Monoclinic Pb3SeO6 from first principles

This crystal was built from Pb3SO6 (P21/m) by replacing S by Se.

rev-vdW-DF2: plane-wave DFT (VASP), gave the structure
PBE0@PBE: hybrid DFT (GPAW), at the rev-vdW-DF2 geometry
r2SCAN+rVV10: meta-GGA DFT (VASP), at the rev-vdW-DF2 geometry

Computing times, on virtual CPUs of a shared server
Method | k-points | One run
rev-vdW-DF2 (VASP) | 3×4×3 | not given
r2SCAN+rVV10 (VASP) | 3×4×3 | not given
PBE0@PBE (GPAW) | 2×2×2 | 5.6 min on 6 CPUs
One run is the wall time to compute the 20-atom cell from scratch, at fixed geometry with those k-points, plus any analysis of its bands, orbitals and charges, which differs between methods.

Spin-orbit coupling is left out of the properties listed below, though the crystal holds Pb.

Band gap (eV): rev-vdW-DF2 gives 2.04, PBE0@PBE gives 4.02, r2SCAN+rVV10 gives 2.43
Formation energy (eV/atom): rev-vdW-DF2 gives −1.148
Volume per atom (Å³): rev-vdW-DF2 gives 17.38
Harmonic-mean electron mass (m_e): rev-vdW-DF2 gives 1.128, r2SCAN+rVV10 gives 1.128

In rev-vdW-DF2 the gap is indirect; the valence edge is mainly O p and Pb s; the conduction edge is mainly O p and Pb p.

The crystal is monoclinic (P21/m). Its primitive cell in POSCAR format:
Pb3SeO6
1.0
7.2739 0 -0.1712
0 5.8228 0
-2.0199 0 8.2563
O Se Pb
12 2 6
Direct
0.8191 0.5016 0.3786
0.1809 0.0016 0.6214
0.1809 0.4984 0.6214
0.8191 0.9984 0.3786
0.1627 0.25 0.2857
0.8373 0.75 0.7143
0.1183 0.25 0.9553
0.8817 0.75 0.0447
0.5774 0.5196 0.8429
0.4226 0.0196 0.1571
0.4226 0.4804 0.1571
0.5774 0.9804 0.8429
0.2782 0.25 0.1356
0.7218 0.75 0.8644
0.7674 0.25 0.1605
0.2326 0.75 0.8395
0.4005 0.25 0.5915
0.5995 0.75 0.4085
0.9214 0.25 0.6175
0.0786 0.75 0.3825

Se has 4 O at 1.67 to 1.70 Å.